Crystal record: K2PbZnF6 (Fm-3m)

This crystal was derived from Rb2PbZnF6 (Fm-3m) by replacing Rb by K.

How was it computed?
We optimised the atoms and lattice with plane-wave r2SCAN in our DFT code, keeping the symmetry. We then ran the hybrid HSE06 (our DFT code) on the result. For comparison we relaxed it with PBEsol (our DFT code).

Computing times, on virtual CPUs of a shared AMD EPYC server
Method | k-points | One run
r2SCAN (our DFT code) | 6×6×6 | 27 s on 1 CPU
PBEsol (our DFT code) | 6×6×6 | 19 s on 1 CPU
LAK (VASP) | 6×6×6 | not given
TASK (VASP) | 6×6×6 | not given
HSE06 (our DFT code) | 3×3×3 | 30 s on 1 CPU
DD-r2SCANH (VASP) | 3×3×3 | not given
HSE06+BSE (VASP) | 5×5×5 | not given
One run is the wall time to compute the 10-atom cell from scratch, at fixed geometry with those k-points, plus any analysis of its bands, orbitals and charges, which differs between methods. One run of DD-r2SCANH (VASP) leaves out the run for its permittivity. The time of a method with +BSE in its name includes its semilocal bands and screening, but not the run whose gap it borrows.

A machine-learned potential finds that this structure, once disturbed, distorts and gains at least 25 meV per atom. Spin-orbit coupling is left out of the properties listed below, though the crystal holds Pb.

Where are the atoms?
The crystal is cubic (Fm-3m). Its primitive cell in fractional coordinates:
a, b, c = 6.222, 6.222, 6.222 Å; α, β, γ = 60°, 60°, 60°
F 0.7292 0.2708 0.2708
F 0.2708 0.7292 0.7292
F 0.2708 0.7292 0.2708
F 0.7292 0.2708 0.7292
F 0.2708 0.2708 0.7292
F 0.7292 0.7292 0.2708
Zn 0.5 0.5 0.5
K 0.25 0.25 0.25
K 0.75 0.75 0.75
Pb 0 0 0

What does the calculation predict?
Property | Method and value
Band gap (eV) | r2SCAN gives 4.28, HSE06 gives 5.28, PBEsol gives 3.64
Formation energy (eV/atom) | r2SCAN gives −2.711, PBEsol gives −2.474
Volume per atom (Å³) | r2SCAN gives 17.03, PBEsol gives 17.03
Harmonic-mean electron mass (m_e) | r2SCAN gives 0.724, PBEsol gives 0.679

In r2SCAN the gap is indirect; the valence edge is mainly F p and Pb s. The hybrid DD-r2SCANH in the program VASP disagrees on the band gap, giving 7.64 eV. Excitons were added by the Bethe-Salpeter equation (HSE06+BSE, in VASP), on PBEsol bands moved rigidly to the gap of HSE06. In tests, such excitons' binding energies lay up to 35% above those of published calculations. The ions are held still. In a polar crystal their screening weakens the real binding, at times severalfold if it is well under 1 eV. The equation's k-mesh and limited bands can put its refractive index 5% off, or 10% near the absorption edge. HSE06's gap is often 1 to 3 eV too narrow in a wide-gap crystal, and about 1 eV in a thin film, which puts the excitons too low by as much, and an index up to 15% too high. In HSE06+BSE, the lowest direct exciton's binding energy is 1.24 eV, the lowest bright exciton's energy is 4.92 eV and the mean refractive index at 589 nm is 1.70. The binding energy counts from the smallest direct gap, and that exciton is bright.

What is known of its stability?
At 0 K, r2SCAN finds it unstable, with imaginary vibration at the zone centre (down to 98i cm⁻¹).